K2ScInI4Br2 (P-1)

This crystal was derived from Rb2ScInI6 (R3) by replacing 33.3% of the I by Br in an ordered pattern, then replacing Rb by K.

The geometry is from r2SCAN (our DFT code, 500 eV cutoff) under symmetry constraints. Single-point runs followed with the hybrid HSE06 (our DFT code). Values from PBEsol (our DFT code) follow a separate relaxation.

Computing times, on virtual CPUs of a shared AMD EPYC server
Method | k-points | One run
r2SCAN (our DFT code) | 4×4×4 | 2.2 min on 1 CPU
PBEsol (our DFT code) | 4×4×4 | 76 s on 1 CPU
r2SCAN-L (VASP) | 4×4×4 | not given
HSE06 (our DFT code) | 2×2×2 | 66 s on 1 CPU
One run is the wall time to compute the 10-atom cell from scratch, at fixed geometry with those k-points, plus any analysis of its bands, orbitals and charges, which differs between methods.

Spin-orbit coupling is left out of the properties listed below, though the crystal holds I. The formation energy's elemental references include the Br2 molecule and the I2 molecule.

data_K2ScInI4Br2
_symmetry_space_group_name_H-M 'P-1'
_symmetry_Int_Tables_number 2
_cell_length_a 7.622
_cell_length_b 8.238
_cell_length_c 8.331
_cell_angle_alpha 96.26
_cell_angle_beta 114.56
_cell_angle_gamma 114.24
loop_
_atom_site_label
_atom_site_fract_x
_atom_site_fract_y
_atom_site_fract_z
Sc1 0 0 0.5
K1 0.5287 0.2191 0.2953
In1 0 0.5 0
I1 0.1117 0.3159 0.3571
Br1 0.1604 0.8589 0.3373
I2 0.4385 0.2143 0.841

Band gap (eV): r2SCAN gives 2.19, HSE06 gives 2.87, PBEsol gives 1.78
Formation energy (eV/atom): r2SCAN gives −1.613, PBEsol gives −1.448
Volume per atom (Å³): r2SCAN gives 40.85, PBEsol gives 38.97
Mean static permittivity: r2SCAN gives 13.2, PBEsol gives 12.8
Bulk modulus (GPa): PBEsol gives 15
Harmonic-mean hole mass (m_e): r2SCAN gives 0.89, PBEsol gives 0.75

In r2SCAN the gap is direct; the valence edge is mainly I p and In s; the conduction edge is mainly Sc d. The hybrid LC-ωPBE in the program VASP has no result, as it failed a test of convergence.

At 0 K, r2SCAN finds no imaginary vibration at the zone centre.